Relaxed structures: Ag3NO3Se

A uniaxial stress strained Ag3NO3Se along [1-100]. Positive strain is tensile. The atoms and the rest of the lattice relaxed, so that the only stress is the imposed one.

Ag3NO3Se (R3c), relaxed in r2SCAN (VASP):
{"group": "R3c", "cell": {"a": 8.458, "c": 11.557}, "sites": [["Ag", "18b", 0.0601, 0.2611, 0.0023], ["N", "6a", 0, 0, 0.07], ["O", "18b", 0.0739, 0.2097, 0.2754], ["Se", "6a", 0, 0, 0.2196]]}

Ag3NO3Se (R3c), +0.5% uniaxial strain along [1-100], relaxed in r2SCAN (VASP):
{"group": "Cc", "cell": {"a": 9.152, "b": 8.432, "c": 6.219, "beta": 95.49}, "sites": [["Ag", "4a", 0.1525, 0.41, 0.2968], ["Ag", "4a", 0.2221, 0.0183, 0.4374], ["Ag", "4a", 0.3824, 0.32, 0.7592], ["N", "4a", 0.32, 0.2498, 0.4304], ["O", "4a", 0.1291, 0.2196, 0.9338], ["O", "4a", 0.4581, 0.3914, 0.0884], ["O", "4a", 0.4889, 0.076, 0.151], ["Se", "4a", 0.4696, 0.2494, 0.2803]]}

Ag3NO3Se (R3c), +0.5% uniaxial strain along [1-100], relaxed in PBEsol (VASP):
{"group": "Cc", "cell": {"a": 9.153, "b": 8.341, "c": 6.19, "beta": 96.33}, "sites": [["Ag", "4a", 0.1552, 0.4107, 0.3001], ["Ag", "4a", 0.2217, 0.0209, 0.4343], ["Ag", "4a", 0.3824, 0.3166, 0.7569], ["N", "4a", 0.3186, 0.2498, 0.4317], ["O", "4a", 0.1304, 0.2139, 0.9374], ["O", "4a", 0.454, 0.3909, 0.0813], ["O", "4a", 0.4907, 0.0707, 0.1556], ["Se", "4a", 0.4698, 0.2494, 0.2799]]}

Ag3NO3Se (R3c), +1% uniaxial strain along [1-100], relaxed in r2SCAN (VASP):
{"group": "Cc", "cell": {"a": 9.183, "b": 8.406, "c": 6.217, "beta": 95.06}, "sites": [["Ag", "4a", 0.1531, 0.4095, 0.2969], ["Ag", "4a", 0.2219, 0.0177, 0.4374], ["Ag", "4a", 0.3819, 0.3195, 0.7596], ["N", "4a", 0.32, 0.2496, 0.4307], ["O", "4a", 0.128, 0.2202, 0.9333], ["O", "4a", 0.4587, 0.3909, 0.0879], ["O", "4a", 0.4894, 0.0747, 0.1514], ["Se", "4a", 0.4696, 0.2488, 0.2801]]}

Ag3NO3Se (R3c), +1% uniaxial strain along [1-100], relaxed in PBEsol (VASP):
{"group": "Cc", "cell": {"a": 9.197, "b": 8.311, "c": 6.181, "beta": 95.87}, "sites": [["Ag", "4a", 0.1561, 0.4101, 0.2999], ["Ag", "4a", 0.2215, 0.02, 0.4341], ["Ag", "4a", 0.3813, 0.316, 0.7574], ["N", "4a", 0.3186, 0.2492, 0.4319], ["O", "4a", 0.1288, 0.2146, 0.9377], ["O", "4a", 0.455, 0.3904, 0.0808], ["O", "4a", 0.4916, 0.0692, 0.1558], ["Se", "4a", 0.4698, 0.2486, 0.2799]]}

Ag3NO3Se (R3c), +1.5% uniaxial strain along [1-100], relaxed in r2SCAN (VASP):
{"group": "Cc", "cell": {"a": 9.214, "b": 8.378, "c": 6.217, "beta": 94.63}, "sites": [["Ag", "4a", 0.1537, 0.4091, 0.297], ["Ag", "4a", 0.2217, 0.0172, 0.4372], ["Ag", "4a", 0.3815, 0.3193, 0.76], ["N", "4a", 0.3201, 0.2496, 0.4312], ["O", "4a", 0.1269, 0.2207, 0.9327], ["O", "4a", 0.4594, 0.3905, 0.0874], ["O", "4a", 0.4898, 0.0734, 0.1518], ["Se", "4a", 0.4696, 0.2483, 0.28]]}

Ag3NO3Se (R3c), +1.5% uniaxial strain along [1-100], relaxed in PBEsol (VASP):
{"group": "Cc", "cell": {"a": 9.23, "b": 8.284, "c": 6.175, "beta": 95.4}, "sites": [["Ag", "4a", 0.1569, 0.4095, 0.2998], ["Ag", "4a", 0.2211, 0.0194, 0.4341], ["Ag", "4a", 0.3807, 0.3154, 0.7578], ["N", "4a", 0.3185, 0.2489, 0.4322], ["O", "4a", 0.1275, 0.2152, 0.9374], ["O", "4a", 0.4558, 0.3899, 0.0803], ["O", "4a", 0.4924, 0.0679, 0.156], ["Se", "4a", 0.4699, 0.2479, 0.2797]]}

Ag3NO3Se (R3c), +1.5% uniaxial strain along [1-100], other dimensions held, relaxed in r2SCAN (VASP):
{"group": "Cc", "cell": {"a": 9.163, "b": 8.456, "c": 6.278, "beta": 95.13}, "sites": [["Ag", "4a", 0.1533, 0.41, 0.2994], ["Ag", "4a", 0.2209, 0.0203, 0.4357], ["Ag", "4a", 0.3834, 0.3182, 0.7586], ["N", "4a", 0.3206, 0.2506, 0.4314], ["O", "4a", 0.1287, 0.2171, 0.9298], ["O", "4a", 0.4564, 0.3881, 0.0864], ["O", "4a", 0.4898, 0.0746, 0.1561], ["Se", "4a", 0.4696, 0.2492, 0.2799]]}

Ag3NO3Se (R3c), +1.5% uniaxial strain along [1-100], other dimensions held, relaxed in PBEsol (VASP):
{"group": "Cc", "cell": {"a": 9.167, "b": 8.365, "c": 6.247, "beta": 95.98}, "sites": [["Ag", "4a", 0.1563, 0.4108, 0.3032], ["Ag", "4a", 0.22, 0.0234, 0.4317], ["Ag", "4a", 0.3834, 0.3144, 0.7565], ["N", "4a", 0.3194, 0.2506, 0.4329], ["O", "4a", 0.1298, 0.2111, 0.9332], ["O", "4a", 0.4521, 0.3873, 0.0793], ["O", "4a", 0.4918, 0.0693, 0.161], ["Se", "4a", 0.4699, 0.2492, 0.2796]]}
